Computed properties of HfTa2Nb2N5 (Amm2)

This crystal was derived from HfTa2Nb2N5 (I4mm; itself made from NbN by substitution) by rearranging the Nb and Hf atoms into a pattern of space group Amm2.

PBEsol: plane-wave DFT, gave the structure
PET-OMat-S: machine-learned potential, relaxed for itself

Computing times, on virtual CPUs of a shared Intel Xeon (Granite Rapids) server
Method | k-points | One run
PBEsol | 7×7×7 | 4.2 min on 2 CPUs
r2SCAN+D3(BJ)-ATM | 7×7×7 | 4.5 min on 2 CPUs
PET-OMat-S | n/a | under 1 s on 1 CPU
One run is the wall time to compute the 20-atom cell from scratch, at fixed geometry with those k-points, plus any analysis of its bands, orbitals and charges, which differs between methods.

A machine-learned potential finds that this structure, once disturbed, distorts and gains at least 8 meV per atom. The density of states is a broadened average over interpolated bands, and can be 20% or more from the value at the Fermi level itself. The k-mesh alone can make changes of about 3% in the density of states, so its trend here is hardly resolved.

The crystal is orthorhombic, Amm2 (No. 38), with a = 4.388 Å, b = 4.389 Å, c = 22.229 Å. Its sites are N 2a (0, 0, 0.9943), 2b (1/2, 0, 0.4991), 2b (1/2, 0, 0.9009), 2a (0, 0, 0.4012), 2a (0, 0, 0.7959), 2b (1/2, 0, 0.3059), 2b (1/2, 0, 0.6968), 2a (0, 0, 0.1971), 2a (0, 0, 0.6025), 2b (1/2, 0, 0.1059); Nb 2a (0, 0, 0.8929), 2b (1/2, 0, 0.2083), 2a (0, 0, 0.5047), 2b (1/2, 0, 0.0045); Hf 2b (1/2, 0, 0.4031), 2a (0, 0, 0.6996); Ta 2b (1/2, 0, 0.7993), 2a (0, 0, 0.3000), 2b (1/2, 0, 0.5943), 2a (0, 0, 0.0938).

Method | Formation energy (eV/atom) | Volume per atom (Å³) | Density of states within 0.4 eV of E_F (states/eV per atom)
PBEsol | −1.278 | 10.70 | 0.36
PET-OMat-S | −1.147 | 11.11 | n/a

It has no band gap in PBEsol, and the states at the Fermi level are mainly Nb d and Ta d.

At 0 K, PET-OMat-S finds it unstable, with imaginary vibration at the zone centre (down to 99i cm⁻¹). In PBEsol another ordering, of space group I4mm, lies 9 meV/atom lower.